Computed properties of NbPF (P-6m2)

NbPF was derived from WPCl (P-6m2; itself made from WSe2 by substitution) by replacing Cl by F, then replacing W by Nb.

Method
Structure relaxed by rev-vdW-DF2 in the program VASP.

Computing times, on virtual CPUs of a shared server
Method | k-points | One run
rev-vdW-DF2 (VASP) | 15×15×3 | 78 s on 2 CPUs
SCAN (VASP) | 15×15×3 | 11 min on 1 CPU
One run is the wall time to compute the 6-atom cell from scratch, at fixed geometry with those k-points, plus any analysis of its bands, orbitals and charges, which differs between methods.

A machine-learned potential finds that this structure, once disturbed, distorts and gains at least 195 meV per atom. The density of states is a broadened average over interpolated bands, and can be 20% or more from the value at the Fermi level itself. In a related crystal, the density of states at E_F still moved on a denser k-mesh. The formation energy's elemental references include orthorhombic P.

Properties
Formation energy (eV/atom): rev-vdW-DF2 gives −1.075
Volume per atom (Å³): rev-vdW-DF2 gives 15.77
Density of states at E_F (states/eV per atom): rev-vdW-DF2 gives 0.43

It has no band gap in rev-vdW-DF2, and the states at the Fermi level are mainly Nb d.

Structure
The crystal is hexagonal, P-6m2 (No. 187), with a = 2.915 Å, c = 12.863 Å. Its sites are P 2g (0, 0, 0.1543); F 2i (2/3, 1/3, 0.3851); Nb 1b (0, 0, 1/2), 1e (2/3, 1/3, 0).